VAu3 (P4/nmm)

The starting structure is a calculated one from the Alexandria database (agm005542458).

r2SCAN: meta-GGA DFT (our DFT code), gave the structure
HSE06: hybrid DFT (our DFT code), at the r2SCAN geometry
PBEsol: plane-wave DFT (our DFT code), relaxed for itself
SevenNet-l3i5: machine-learned potential, relaxed for itself

Computing times, on virtual CPUs of a shared AMD EPYC server
Method | k-points | One run
r2SCAN (our DFT code) | 13×13×3 | 68 s on 1 CPU
r2SCAN (VASP) | 13×13×3 | not given
PBEsol (our DFT code) | 13×13×3 | 51 s on 1 CPU
r2SCAN+SOC (our DFT code) | 13×13×3 | 1.8 min on 2 CPUs
HSE06 (our DFT code) | 12×12×3 | 42 s on 12 CPUs
SevenNet-l3i5 | n/a | under 1 s on 1 CPU
One run is the wall time to compute the 8-atom cell from scratch, at fixed geometry with those k-points, plus any analysis of its bands, orbitals and charges, which differs between methods.

HSE06 tends to make a metal's bands too wide and its moments too large, so a GGA is often nearer to measurement. The density of states is a broadened average over interpolated bands, and can be 20% or more from the value at the Fermi level itself.

The crystal is tetragonal (P4/nmm). Its primitive cell in fractional coordinates:
a, b, c = 3.124, 3.124, 13.575 Å; α, β, γ = 90°, 90°, 90°
V 0.5 0 0.0445
V 0 0.5 0.9555
Au 0.5 0 0.2998
Au 0 0.5 0.7002
Au 0.5 0 0.5662
Au 0 0.5 0.4338
Au 0.5 0 0.8357
Au 0 0.5 0.1643

At 0 K, PBEsol finds no imaginary vibration at the zone centre.

Property | r2SCAN | HSE06 | PBEsol | SevenNet-l3i5
Formation energy (eV/atom) | 0.009 | n/a | 0.011 | 0.009
Volume per atom (Å³) | 16.56 | n/a | 16.10 | 16.94
Bulk modulus (GPa) | n/a | n/a | 178 | 153
Density of states at E_F (states/eV per atom) | 0.66 | 0.49 | 0.72 | n/a
Shear modulus (GPa) | n/a | n/a | 34 | 18
Highest phonon at Γ (cm⁻¹) | n/a | n/a | 267 | 230

It has no band gap in r2SCAN, and the states at the Fermi level are mainly V d. It has none in HSE06 either.